Pd6Ga6Al2Cd (R-3)

Pd6Ga6Al2Cd was modelled from Pd2Ga2Al (P-3m1) by replacing 33.3% of the Al by Cd in an ordered pattern.

The geometry is from r2SCAN (VASP, 450 eV cutoff) under symmetry constraints. Values from the machine-learned potential MACE-MPA-0 and optPBE-vdW (VASP) follow a separate relaxation.

Computing times, on virtual CPUs of a shared AMD EPYC server
Method | k-points | One run
r2SCAN (VASP) | 5×5×5 | not given
r2SCAN (GPAW) | 5×5×5 | 7.3 min on 8 CPUs
optPBE-vdW (VASP) | 5×5×5 | not given
MACE-MPA-0 | n/a | under 1 s on 1 CPU
One run is the wall time to compute the 15-atom cell from scratch, at fixed geometry with those k-points, plus any analysis of its bands, orbitals and charges, which differs between methods.

optPBE-vdW is a nonlocal van der Waals functional whose exchange was fitted to molecular dimers. The density of states is a broadened average over interpolated bands, and can be 20% or more from the value at the Fermi level itself.

data_Pd6Ga6Al2Cd
_symmetry_space_group_name_H-M 'R-3'
_symmetry_Int_Tables_number 148
_cell_length_a 7.46
_cell_length_b 7.46
_cell_length_c 15.459
_cell_angle_alpha 90
_cell_angle_beta 90
_cell_angle_gamma 120
loop_
_atom_site_label
_atom_site_fract_x
_atom_site_fract_y
_atom_site_fract_z
Cd1 0 0 0
Al1 0 0 0.3335
Ga1 0.3346 0.002 0.2146
Pd1 0.3459 0.0009 0.0523

At 0 K, MACE-MPA-0 finds no imaginary vibration at the zone centre.

Property | r2SCAN | MACE-MPA-0 | optPBE-vdW
Formation energy (eV/atom) | −0.572 | −0.555 | −0.514
Volume per atom (Å³) | 16.56 | 17.08 | 17.30
Bulk modulus (GPa) | n/a | 101 | n/a
Density of states within 0.4 eV of E_F (states/eV per atom) | 0.25 | n/a | 0.30

It has no band gap in r2SCAN. With 7×7×7 k-points in place of 5×5×5, r2SCAN gives a density of states within 0.4 eV of E_F of 0.27 states/eV per atom.